Relaxed structures: Cu

In strained Cu, one Cu atom in 36 was replaced by Al or In. All runs used one cell of 36 atoms, in which the atoms and the lattice normal to the strained plane relaxed.

Cu (P63/mmc), under +1.5% of biaxial strain in the (0001) plane, relaxed in PBEsol (VASP):
{"group": "P6_3/mmc", "cell": {"a": 2.562, "c": 4.098}, "sites": [["Cu", "2d", "1/3", "2/3", 0.75]]}

Al substituting for Cu in Cu (P63/mmc), under +1.5% of biaxial strain in the (0001) plane, 1 in 36, relaxed in PBEsol (VASP):
{"group": "P-6m2", "cell": {"a": 7.686, "c": 8.197}, "sites": [["Al", "1a", 0, 0, 0], ["Cu", "1b", 0, 0, 0.5], ["Cu", "1c", "1/3", "2/3", 0], ["Cu", "1d", "1/3", "2/3", 0.5], ["Cu", "1e", "2/3", "1/3", 0], ["Cu", "1f", "2/3", "1/3", 0.5], ["Cu", "6l", 0.0003, 0.3349, 0], ["Cu", "6m", 0.3336, 0.0003, 0.5], ["Cu", "6n", 0.1114, 0.5557, 0.2504], ["Cu", "6n", 0.1118, 0.2236, 0.2509], ["Cu", "6n", 0.4449, 0.2224, 0.2501]]}

In substituting for Cu in Cu (P63/mmc), under +1.5% of biaxial strain in the (0001) plane, 1 in 36, relaxed in PBEsol (VASP):
{"group": "P-6m2", "cell": {"a": 7.686, "c": 8.269}, "sites": [["Cu", "1b", 0, 0, 0.5], ["Cu", "1c", "1/3", "2/3", 0], ["Cu", "1d", "1/3", "2/3", 0.5], ["Cu", "1e", "2/3", "1/3", 0], ["Cu", "1f", "2/3", "1/3", 0.5], ["Cu", "6l", 0.0008, 0.3413, 0], ["Cu", "6m", 0.3356, 0.0017, 0.5], ["Cu", "6n", 0.1117, 0.5559, 0.2514], ["Cu", "6n", 0.1146, 0.2292, 0.2573], ["Cu", "6n", 0.445, 0.2225, 0.2499], ["In", "1a", 0, 0, 0]]}
